Relaxed structures: TiS2

In a sheet of TiS2, every S atom was replaced by O, Se or Te. Each began in the structure of TiS2, and the atoms and the in-plane lattice relaxed within its symmetry.

A sheet of TiO2, relaxed in PBEsol (VASP):
3
Lattice="2.9611 0 0 -1.4806 2.5644 0 0 0 15.349" pbc="T T F"
O 1.481 0.855 6.712
Ti 0 0 7.674
O 0 1.71 8.637

A sheet of TiSe2, held on the lattice of TiS2, relaxed in PBEsol (VASP):
3
Lattice="3.3519 0 0 -1.6759 2.9028 0 0 0 15.8625" pbc="T T F"
Se 1.676 0.968 6.327
Ti 0 0 7.931
Se 0 1.935 9.535
